Relaxed structures: Hf2Ni3CuGa2

A uniaxial stress strained Hf2Ni3CuGa2 along [0001]. Positive strain is tensile. The atoms and the rest of the lattice relaxed, so that the only stress is the imposed one.

Hf2Ni3CuGa2 (P3m1), relaxed in PBEsol (VASP):
{"group": "P3m1", "cell": {"a": 4.061, "c": 7.895}, "sites": [["Cu", "1b", "1/3", "2/3", 0.8298], ["Ga", "1c", "2/3", "1/3", 0.2438], ["Ga", "1c", "2/3", "1/3", 0.7265], ["Hf", "1a", 0, 0, 0], ["Hf", "1b", "1/3", "2/3", 0.4878], ["Ni", "1a", 0, 0, 0.3281], ["Ni", "1a", 0, 0, 0.6597], ["Ni", "1b", "1/3", "2/3", 0.1533]]}

Hf2Ni3CuGa2 (P3m1), -1.5% uniaxial strain along [0001], relaxed in r2SCAN (VASP):
{"group": "P3m1", "cell": {"a": 4.085, "c": 7.838}, "sites": [["Cu", "1b", "1/3", "2/3", 0.8295], ["Ga", "1c", "2/3", "1/3", 0.2447], ["Ga", "1c", "2/3", "1/3", 0.7243], ["Hf", "1a", 0, 0, 0.0003], ["Hf", "1b", "1/3", "2/3", 0.4875], ["Ni", "1a", 0, 0, 0.3282], ["Ni", "1a", 0, 0, 0.661], ["Ni", "1b", "1/3", "2/3", 0.1532]]}

Hf2Ni3CuGa2 (P3m1), -0.75% uniaxial strain along [0001], relaxed in r2SCAN (VASP):
{"group": "P3m1", "cell": {"a": 4.077, "c": 7.897}, "sites": [["Cu", "1b", "1/3", "2/3", 0.8294], ["Ga", "1c", "2/3", "1/3", 0.2442], ["Ga", "1c", "2/3", "1/3", 0.725], ["Hf", "1a", 0, 0, 0.0005], ["Hf", "1b", "1/3", "2/3", 0.4876], ["Ni", "1a", 0, 0, 0.3281], ["Ni", "1a", 0, 0, 0.6608], ["Ni", "1b", "1/3", "2/3", 0.1532]]}

Hf2Ni3CuGa2 (P3m1), -0.75% uniaxial strain along [0001], relaxed in PBEsol (VASP):
{"group": "P3m1", "cell": {"a": 4.069, "c": 7.836}, "sites": [["Cu", "1b", "1/3", "2/3", 0.8299], ["Ga", "1c", "2/3", "1/3", 0.2441], ["Ga", "1c", "2/3", "1/3", 0.726], ["Hf", "1a", 0, 0, 0.9997], ["Hf", "1b", "1/3", "2/3", 0.4878], ["Ni", "1a", 0, 0, 0.3282], ["Ni", "1a", 0, 0, 0.6599], ["Ni", "1b", "1/3", "2/3", 0.1533]]}

Hf2Ni3CuGa2 (P3m1), +0.75% uniaxial strain along [0001], relaxed in r2SCAN (VASP):
{"group": "P3m1", "cell": {"a": 4.063, "c": 8.017}, "sites": [["Cu", "1b", "1/3", "2/3", 0.8292], ["Ga", "1c", "2/3", "1/3", 0.2433], ["Ga", "1c", "2/3", "1/3", 0.7259], ["Hf", "1a", 0, 0, 0.0011], ["Hf", "1b", "1/3", "2/3", 0.4877], ["Ni", "1a", 0, 0, 0.328], ["Ni", "1a", 0, 0, 0.6604], ["Ni", "1b", "1/3", "2/3", 0.1533]]}

Hf2Ni3CuGa2 (P3m1), +0.75% uniaxial strain along [0001], relaxed in PBEsol (VASP):
{"group": "P3m1", "cell": {"a": 4.054, "c": 7.954}, "sites": [["Cu", "1b", "1/3", "2/3", 0.8298], ["Ga", "1c", "2/3", "1/3", 0.2437], ["Ga", "1c", "2/3", "1/3", 0.7267], ["Hf", "1a", 0, 0, 0.0002], ["Hf", "1b", "1/3", "2/3", 0.4879], ["Ni", "1a", 0, 0, 0.328], ["Ni", "1a", 0, 0, 0.6594], ["Ni", "1b", "1/3", "2/3", 0.1533]]}

Hf2Ni3CuGa2 (P3m1), +1.5% uniaxial strain along [0001], relaxed in r2SCAN (VASP):
{"group": "P3m1", "cell": {"a": 4.056, "c": 8.076}, "sites": [["Cu", "1b", "1/3", "2/3", 0.829], ["Ga", "1c", "2/3", "1/3", 0.243], ["Ga", "1c", "2/3", "1/3", 0.7264], ["Hf", "1a", 0, 0, 0.0014], ["Hf", "1b", "1/3", "2/3", 0.4877], ["Ni", "1a", 0, 0, 0.3279], ["Ni", "1a", 0, 0, 0.6602], ["Ni", "1b", "1/3", "2/3", 0.1533]]}

Hf2Ni3CuGa2 (P3m1), +1.5% uniaxial strain along [0001], relaxed in PBEsol (VASP):
{"group": "P3m1", "cell": {"a": 4.047, "c": 8.013}, "sites": [["Cu", "1b", "1/3", "2/3", 0.8297], ["Ga", "1c", "2/3", "1/3", 0.2436], ["Ga", "1c", "2/3", "1/3", 0.7269], ["Hf", "1a", 0, 0, 0.0004], ["Hf", "1b", "1/3", "2/3", 0.488], ["Ni", "1a", 0, 0, 0.3279], ["Ni", "1a", 0, 0, 0.6591], ["Ni", "1b", "1/3", "2/3", 0.1534]]}

Hf2Ni3CuGa2 (P3m1), +1.5% uniaxial strain along [0001], other dimensions held, relaxed in r2SCAN (VASP):
{"group": "P3m1", "cell": {"a": 4.07, "c": 8.076}, "sites": [["Cu", "1b", "1/3", "2/3", 0.8291], ["Ga", "1c", "2/3", "1/3", 0.2431], ["Ga", "1c", "2/3", "1/3", 0.7259], ["Hf", "1a", 0, 0, 0.0015], ["Hf", "1b", "1/3", "2/3", 0.4876], ["Ni", "1a", 0, 0, 0.3279], ["Ni", "1a", 0, 0, 0.6604], ["Ni", "1b", "1/3", "2/3", 0.1534]]}

Hf2Ni3CuGa2 (P3m1), +1.5% uniaxial strain along [0001], other dimensions held, relaxed in PBEsol (VASP):
{"group": "P3m1", "cell": {"a": 4.061, "c": 8.013}, "sites": [["Cu", "1b", "1/3", "2/3", 0.8297], ["Ga", "1c", "2/3", "1/3", 0.2437], ["Ga", "1c", "2/3", "1/3", 0.7264], ["Hf", "1a", 0, 0, 0.0006], ["Hf", "1b", "1/3", "2/3", 0.4879], ["Ni", "1a", 0, 0, 0.3278], ["Ni", "1a", 0, 0, 0.6594], ["Ni", "1b", "1/3", "2/3", 0.1534]]}
